Hexagonal Cs3Mn2FeF9 from first principles

The starting structure is that of CsFeF3 (P63/mmc), with the Fe on one of its sites replaced by Mn.

Method
VASP relaxed the atoms and the lattice in PBE+U, with PBE PAW potentials (F, Mn_pv, Fe_pv, Cs_sv), a 520 eV cutoff, Gaussian smearing of 0.05 eV, U = 3.9 eV on Mn d, U = 5.3 eV on Fe d and 4×4×2 k-points along the computed cell's own vectors. r2SCAN was run once at that geometry, with no U, from the same starting spins. The spins are collinear and spin–orbit coupling is left out, so no moment has an orbital part. An atom's moment is the part within a sphere round it, so the atoms' moments needn't add up to the cell's. In a test, such moments on V to Ni lay typically 0.2 to 0.4 μB from measured ordered moments. In a test, a search of spin orders like the one below ended with antiparallel spins for three in four known antiferromagnets, and with parallel ones for seven in eight ferromagnets.

Computing times, on virtual CPUs of a shared server
Method | k-points | Work | Runs | Total CPU time
PBE+U (VASP) | 4×4×2 | 1 cell of 30 atoms, relaxed | 6 | 11 h
r2SCAN (VASP) | 4×4×2 | 1 cell of 30 atoms, fixed geometry | 1 | 3 h
A total includes any relaxation, mostly from another method's geometry, and further runs for band edges, spin states, other properties or references, whose cells and meshes can differ.

The PBE+U formation energy is against the pure elements, each relaxed by the same method but with no U on Mn or Fe. It includes the fitted corrections of Wang et al. (2021) that the Materials Project uses: −0.462 eV for each F, −1.668 eV for each Mn and −2.256 eV for each Fe. In a test on known compounds, such values lay typically 0.05 eV per atom from measured enthalpies, and over 0.18 in one case of ten. It doesn't show whether the crystal is stable against other compounds.

Results
Net spin moment of the 30-atom cell: PBE+U gives 0.00 μB, r2SCAN gives 0.00 μB
Formation energy: PBE+U gives −2.929 eV/atom
Volume: PBE+U gives 17.47 Å³ per atom

In PBE+U the state given has antiparallel spins that cancel, and a gap at the computed k-points. Its spins started with sizes of 5 μB on Mn and 5 μB on Fe. The crystal was first relaxed from a start with parallel spins, and two other patterns of signs were then tried at that geometry. The lower lay 14 meV per atom of Fe or Mn below the first state, so it was relaxed in its turn and is the one given. The first had parallel spins, with a net moment of 28.00 μB for this cell. An order that wasn't tried may lie lower. The relaxation kept the symmetry of the atoms and their starting spins. Any distortions of under 0.02 Å were then averaged out.

Structure
The crystal is hexagonal (P63/mmc). Its 30-atom cell in extended XYZ format, in Å:
30
Lattice="6.3167 0 0 -3.1584 5.4705 0 0 0 15.1632" pbc="T T T"
F -1.596 4.568 8.747
F 0 1.804 13.998
F 1.596 4.568 13.998
F -1.596 4.568 13.998
F 4.754 0.902 6.416
F 1.562 0.902 1.166
F -1.366 2.858 11.372
F 3.158 0.246 3.791
F 1.792 2.612 3.791
F 1.366 2.858 11.372
F 0 5.224 11.372
F 4.524 2.612 3.791
F 1.596 4.568 8.747
F 3.158 3.666 1.166
F 4.754 0.902 1.166
F 1.562 0.902 6.416
F 0 1.804 8.747
F 3.158 3.666 6.416
Mn 3.158 1.823 2.281
Mn 0 3.647 9.862
Mn 0 3.647 12.882
Mn 3.158 1.823 5.301
Fe 0 0 7.582
Fe 0 0 0
Cs 0 0 11.372
Cs 0 0 3.791
Cs 3.158 1.823 9.064
Cs 0 3.647 1.483
Cs 0 3.647 6.099
Cs 3.158 1.823 13.68

Spin moments in μB, in the same order of atoms:
PBE+U: 0.00 0.00 0.00 0.00 0.00 0.00 0.00 0.00 0.00 0.00 0.00 0.00 0.00 0.00 0.00 0.00 0.00 0.00 4.66 −4.66 4.66 −4.66 3.77 −3.77 0.00 0.00 0.00 0.00 0.00 0.00
r2SCAN: 0.00 0.00 0.00 0.00 0.00 0.00 0.00 0.00 0.00 0.00 0.00 0.00 0.00 0.00 0.00 0.00 0.00 0.00 4.60 −4.60 4.60 −4.60 3.68 −3.68 0.00 0.00 0.00 0.00 0.00 0.00